Relaxed structures: Ga3AlN3P

In Ga3AlN3P, one N atom in 12 (next to 1 Al and 3 Ga) was replaced by C, O or S. All runs used one cell of 32 atoms, in which the atoms and the lattice relaxed.

Ga3AlN3P (P3m1), relaxed in PBEsol (VASP):
{"group": "P3m1", "cell": {"a": 3.308, "c": 10.986}, "sites": [["Al", "1a", 0, 0, 0.2394], ["Ga", "1a", 0, 0, 0.7805], ["Ga", "1c", "2/3", "1/3", 0.0124], ["Ga", "1c", "2/3", "1/3", 0.4648], ["N", "1a", 0, 0, 0.0667], ["N", "1c", "2/3", "1/3", 0.2866], ["N", "1c", "2/3", "1/3", 0.8337], ["P", "1a", 0, 0, 0.566]]}

C substituting for N (next to 1 Al and 3 Ga) in Ga3AlN3P (P3m1), 1 in 12, relaxed in PBEsol (VASP):
{"group": "P3m1", "cell": {"a": 6.58, "c": 11.108}, "sites": [["Al", "1a", 0, 0, 0.7636], ["Al", "3d", 0.5009, 0.0018, 0.7643], ["C", "1a", 0, 0, 0.9375], ["Ga", "1a", 0, 0, 0.2109], ["Ga", "1b", "1/3", "2/3", 0.5408], ["Ga", "1b", "1/3", "2/3", 0.9859], ["Ga", "3d", 0.3283, 0.1641, 0.9869], ["Ga", "3d", 0.3337, 0.1668, 0.5374], ["Ga", "3d", 0.5003, 0.0005, 0.2164], ["N", "1b", "1/3", "2/3", 0.1653], ["N", "1b", "1/3", "2/3", 0.7147], ["N", "3d", 0.3357, 0.1679, 0.7106], ["N", "3d", 0.3369, 0.1684, 0.1685], ["N", "3d", 0.5008, 0.0016, 0.9343], ["P", "1a", 0, 0, 0.4301], ["P", "3d", 0.0025, 0.5012, 0.432]]}

O substituting for N (next to 1 Al and 3 Ga) in Ga3AlN3P (P3m1), 1 in 12, relaxed in PBEsol (VASP):
{"group": "P3m1", "cell": {"a": 6.662, "c": 10.968}, "sites": [["Al", "1a", 0, 0, 0.7567], ["Al", "3d", 0.0009, 0.5005, 0.7589], ["Ga", "1a", 0, 0, 0.22], ["Ga", "1b", "1/3", "2/3", 0.5345], ["Ga", "1b", "1/3", "2/3", 0.9888], ["Ga", "3d", 0.001, 0.5005, 0.2214], ["Ga", "3d", 0.3332, 0.1666, 0.5342], ["Ga", "3d", 0.3462, 0.1731, 0.9887], ["N", "1b", "1/3", "2/3", 0.1669], ["N", "1b", "1/3", "2/3", 0.7142], ["N", "3d", 0.0009, 0.5004, 0.9326], ["N", "3d", 0.3321, 0.1661, 0.7148], ["N", "3d", 0.3328, 0.1664, 0.1658], ["O", "1a", 0, 0, 0.9279], ["P", "1a", 0, 0, 0.4347], ["P", "3d", 0.0001, 0.5, 0.4357]]}

S substituting for N (next to 1 Al and 3 Ga) in Ga3AlN3P (P3m1), 1 in 12, relaxed in PBEsol (VASP):
{"group": "P3m1", "cell": {"a": 6.732, "c": 11.099}, "sites": [["Al", "1a", 0, 0, 0.7238], ["Al", "3d", 0.5009, 0.0017, 0.7585], ["Ga", "1a", 0, 0, 0.2232], ["Ga", "1b", "1/3", "2/3", 0.5383], ["Ga", "1b", "1/3", "2/3", 0.9887], ["Ga", "3d", 0.0026, 0.5013, 0.2245], ["Ga", "3d", 0.3415, 0.1708, 0.5295], ["Ga", "3d", 0.3748, 0.1874, 0.998], ["N", "1b", "1/3", "2/3", 0.1664], ["N", "1b", "1/3", "2/3", 0.7159], ["N", "3d", 0.3378, 0.1689, 0.1717], ["N", "3d", 0.3386, 0.1693, 0.7078], ["N", "3d", 0.5, 0.0001, 0.9319], ["P", "1a", 0, 0, 0.4416], ["P", "3d", 0.0069, 0.5034, 0.435], ["S", "1a", 0, 0, 0.9314]]}
